Computed properties of HgMg3STe3 (Amm2)

HgMg3STe3 was built from HgZn3STe3 (Amm2; itself made from ZnTe by substitution) by replacing Zn by Mg.

Our DFT code relaxed the cell in r2SCAN, with our DFT code's soft PAW datasets, plane waves to 500 eV, Gaussian smearing of 0.1 eV. A copy was also relaxed with the hybrid HSE06 (our DFT code) and PBEsol (our DFT code).

Computing times, on virtual CPUs of a shared AMD EPYC server
Method | k-points | One run
r2SCAN (our DFT code) | 9×6×6 | 3 min on 1 CPU
PBEsol (our DFT code) | 9×6×6 | 1.7 min on 1 CPU
r2SCAN+rVV10 (our DFT code) | 9×6×6 | 77 s on 1 CPU
HSEsol (VASP) | 5×3×3 | not given
HSE06 (our DFT code) | 9×6×6 | 57 s on 12 CPUs
One run is the wall time to compute the 8-atom cell from scratch, at fixed geometry with those k-points, plus any analysis of its bands, orbitals and charges, which differs between methods.

Spin-orbit coupling is left out of the properties listed below, though the crystal holds Hg and Te. The formation energy's elemental references include the S8 molecule.

Band gap (eV): r2SCAN gives 0.95, HSE06 gives 1.37, PBEsol gives 0.52
Formation energy (eV/atom): r2SCAN gives −0.891, HSE06 gives −0.882, PBEsol gives −0.704
Volume per atom (Å³): r2SCAN gives 31.39, HSE06 gives 31.32, PBEsol gives 30.82
Harmonic-mean electron mass (m_e): r2SCAN gives 0.148, HSE06 gives 0.157
Harmonic-mean hole mass (m_e): r2SCAN gives 0.38, HSE06 gives 0.38
Highest TO phonon at Γ (cm⁻¹): r2SCAN gives 322, PBEsol gives 318

In r2SCAN the gap is direct; the valence edge is mainly Te p. VdW-DF2 in the program VASP disagrees on the volume per atom, giving 33.99 Å³.

At 0 K, r2SCAN finds no imaginary vibration at the zone centre, though the machine-learned potential MACE-MPA-0 finds a vibration that is very soft or unstable.

Orthorhombic, Amm2 (No. 38), with a = 4.493 Å, b = 8.950 Å, c = 12.490 Å
S 2a (0, 0, 0.8768)
Mg 4d (0, 0.274, 0.4903), 2b (1/2, 0, 0.2582)
Te 4e (1/2, 0.242, 0.1232), 2a (0, 0, 0.3843)
Hg 2b (1/2, 0, 0.7537)

Hg has 2 S at 2.72 and 2 Te at 2.82 Å.